Relaxed structures: Sr2SnS4

In Sr2SnS4, one Sn atom in 4 was replaced by Ga or Pb. All runs used one cell of 28 atoms, in which the atoms and the lattice relaxed.

Ga substituting for Sn in Sr2SnS4 (Ama2), 1 in 4, relaxed in r2SCAN (VASP):
28
Lattice="0 -0.0021 7.311 9.9172 0 0 0 10.3731 -0.003" pbc="T T T"
S 7.438 4.561 0.38
S 2.479 5.815 0.414
S 0.538 2.353 0.934
S 4.421 2.353 0.934
S 5.577 8.049 1.01
S 9.299 8.049 1.01
Sr 5.001 5.224 2.131
Sr 9.875 5.224 2.131
Sn 2.479 2.322 2.335
Sr 7.438 1.877 2.434
Ga 7.438 8.061 2.35
Sr 2.479 8.383 2.418
S 2.479 4.452 3.489
S 7.438 6.047 3.491
S 2.479 0.629 4.031
S 7.438 9.656 3.978
S 5.503 2.843 4.574
S 9.372 2.843 4.574
S 0.548 7.51 4.596
S 4.411 7.51 4.596
Sr 4.99 10.335 5.721
Sr 9.886 10.335 5.721
Sn 7.438 2.887 5.988
Sn 2.479 7.475 6.013
Sr 2.479 3.196 6.076
Sr 7.438 7.207 6.114
S 7.438 0.746 7.122
S 2.479 9.623 7.144

Ga substituting for Sn in Sr2SnS4 (Ama2), 1 in 4, relaxed in PBEsol (VASP):
28
Lattice="0 -0.0003 7.2222 9.8094 0 0 0 10.1832 -0.0005" pbc="T T T"
S 7.357 4.49 0.419
S 2.452 5.688 0.443
S 0.502 2.302 0.905
S 4.402 2.302 0.905
S 5.49 7.916 0.977
S 9.224 7.916 0.977
Sr 4.944 5.134 2.106
Sr 9.77 5.134 2.106
Sn 2.452 2.276 2.303
Ga 7.357 7.921 2.309
Sr 7.357 1.872 2.407
Sr 2.452 8.218 2.387
S 2.452 4.41 3.465
S 7.357 5.911 3.458
S 2.452 0.602 4.019
S 7.357 9.491 3.956
S 5.414 2.798 4.502
S 9.3 2.798 4.502
S 0.511 7.364 4.516
S 4.394 7.364 4.516
Sr 4.938 10.142 5.658
Sr 9.776 10.142 5.658
Sn 7.357 2.839 5.913
Sn 2.452 7.33 5.929
Sr 2.452 3.114 6.004
Sr 7.357 7.085 6.047
S 7.357 0.699 7.055
S 2.452 9.483 7.065

Pb substituting for Sn in Sr2SnS4 (Ama2), 1 in 4, relaxed in r2SCAN (VASP):
28
Lattice="0 0.0113 7.3092 10.0815 0 0 0 10.4379 0.0162" pbc="T T T"
S 7.561 4.564 0.408
S 2.52 5.865 0.373
S 0.574 2.378 0.948
S 4.467 2.378 0.948
S 5.547 8.044 0.873
S 9.575 8.044 0.873
Sr 0.008 5.225 2.134
Sr 5.033 5.225 2.134
Pb 7.561 8.142 2.342
Sn 2.52 2.343 2.352
Sr 2.52 8.476 2.424
Sr 7.561 2.018 2.452
S 2.52 4.485 3.491
S 7.561 5.892 3.512
S 2.52 0.662 4.053
S 7.561 9.841 4.153
S 5.61 2.846 4.616
S 9.513 2.846 4.616
S 0.574 7.61 4.573
S 4.467 7.61 4.573
Sr 0.001 0.009 5.814
Sr 5.039 0.009 5.814
Sn 7.561 2.894 6.013
Sn 2.52 7.559 5.979
Sr 2.52 3.245 6.087
Sr 7.561 7.185 6.074
S 2.52 9.695 7.134
S 7.561 0.758 7.172

Pb substituting for Sn in Sr2SnS4 (Ama2), 1 in 4, relaxed in PBEsol (VASP):
28
Lattice="0 0.009 7.2121 9.987 0 0 0 10.247 0.0129" pbc="T T T"
S 7.49 4.498 0.44
S 2.497 5.739 0.411
S 5.467 7.901 0.84
S 9.513 7.901 0.84
S 0.541 2.328 0.911
S 4.452 2.328 0.911
Sr 0.005 5.129 2.109
Sr 4.988 5.129 2.109
Sn 2.497 2.289 2.311
Pb 7.49 8.004 2.304
Sr 7.49 1.991 2.413
Sr 2.497 8.295 2.39
S 2.497 4.436 3.451
S 7.49 5.75 3.474
S 2.497 0.629 4.036
S 7.49 9.677 4.142
S 5.529 2.802 4.526
S 9.452 2.802 4.526
S 0.541 7.462 4.494
S 4.452 7.462 4.494
Sr 0.006 0.009 5.737
Sr 4.988 0.009 5.737
Sn 7.49 2.855 5.916
Sn 2.497 7.41 5.896
Sr 2.497 3.169 6.004
Sr 7.49 7.072 5.994
S 7.49 0.711 7.072
S 2.497 9.552 7.052
